Magnetic moments of CoPO4 (Pnma)

The starting structure is Materials Project mp-504098.

Method
VASP relaxed the atoms and the lattice in PBE+U, with PBE PAW potentials (O, P, Co), a 520 eV cutoff, Gaussian smearing of 0.05 eV, U = 3.32 eV on Co d and 3×4×5 k-points along the computed cell's own vectors. r2SCAN was run once at that geometry, with no U, from the same starting spins. The spins are collinear and spin–orbit coupling is left out, so no moment has an orbital part. An atom's moment is the part within a sphere round it, so the atoms' moments needn't add up to the cell's. In a test, such moments on V to Ni lay typically 0.2 to 0.4 μB from measured ordered moments. In a test, a search of spin orders like the one below ended with antiparallel spins for three in four known antiferromagnets, and with parallel ones for seven in eight ferromagnets.

Computing times, on virtual CPUs of a shared server
Method | k-points | Work | Runs | Total CPU time
PBE+U (VASP) | 3×4×5 | 1 cell of 24 atoms, relaxed | 15 | 5.8 h
r2SCAN (VASP) | 3×4×5 | 1 cell of 24 atoms, fixed geometry | 1 | 60 min
A total includes any relaxation, mostly from another method's geometry, and further runs for band edges, spin states, other properties or references, whose cells and meshes can differ.

The PBE+U formation energy is against the pure elements, each relaxed by the same method but with no U on Co. It includes the fitted corrections of Wang et al. (2021) that the Materials Project uses: −0.687 eV for each O and −1.638 eV for each Co. In a test on known compounds, such values lay typically 0.05 eV per atom from measured enthalpies, and over 0.18 in one case of ten. It doesn't show whether the crystal is stable against other compounds.

Structure
The crystal is orthorhombic (Pnma). Its 24-atom cell in fractional coordinates:
a, b, c = 9.669, 5.953, 4.863 Å; α, β, γ = 90°, 90°, 90°
O 0.937 0.75 0.6445
O 0.8752 0.25 0.7062
O 0.8362 0.0465 0.2428
O 0.8362 0.4535 0.2428
O 0.6638 0.5465 0.7428
O 0.6638 0.9535 0.7428
O 0.6248 0.75 0.2062
O 0.563 0.25 0.1445
O 0.437 0.75 0.8555
O 0.3752 0.25 0.7938
O 0.3362 0.0465 0.2572
O 0.3362 0.4535 0.2572
O 0.1638 0.5465 0.7572
O 0.1638 0.9535 0.7572
O 0.1248 0.75 0.2938
O 0.063 0.25 0.3555
P 0.9046 0.25 0.3948
P 0.5954 0.75 0.8948
P 0.4046 0.25 0.1052
P 0.0954 0.75 0.6052
Co 0.7692 0.75 0.4562
Co 0.7308 0.25 0.9562
Co 0.2692 0.75 0.0438
Co 0.2308 0.25 0.5438

Spin moments in μB, in the same order of atoms:
PBE+U: 0.13 −0.17 −0.02 −0.02 0.02 0.02 0.17 −0.13 −0.13 0.17 0.02 0.02 −0.02 −0.02 −0.17 0.13 0.00 0.00 0.00 0.00 3.10 −3.10 −3.10 3.10
r2SCAN: 0.15 −0.19 −0.02 −0.02 0.02 0.02 0.19 −0.15 −0.15 0.19 0.02 0.02 −0.02 −0.02 −0.19 0.15 0.00 0.00 0.00 0.00 3.06 −3.06 −3.06 3.06

Results
Property | Method and value
Net spin moment of the 24-atom cell | PBE+U gives 0.00 μB, r2SCAN gives 0.00 μB
Formation energy | PBE+U gives −2.082 eV/atom
Volume | PBE+U gives 11.66 Å³ per atom

In PBE+U the state given has antiparallel spins that cancel, and a gap at the computed k-points. Its spins started with sizes of 4 μB on Co. The crystal was first relaxed from a start with parallel spins, and two other patterns of signs were then tried at that geometry. The lower lay 46 meV per atom of Co below the first state, so it was relaxed in its turn and is the one given. The first had parallel spins, with a net moment of 16.00 μB for this cell. An order that wasn't tried may lie lower. The same was done from low starting moments on Co, which ended 88 meV per atom higher, with no moment on Co. The relaxation kept the symmetry of the atoms and their starting spins. Any distortions of under 0.02 Å were then averaged out.

Experiment
The measured ordered moment of Co is 3.1 μB (Ehrenberg et al., 2009; it includes the orbital moment), while PBE+U gives 3.10 μB.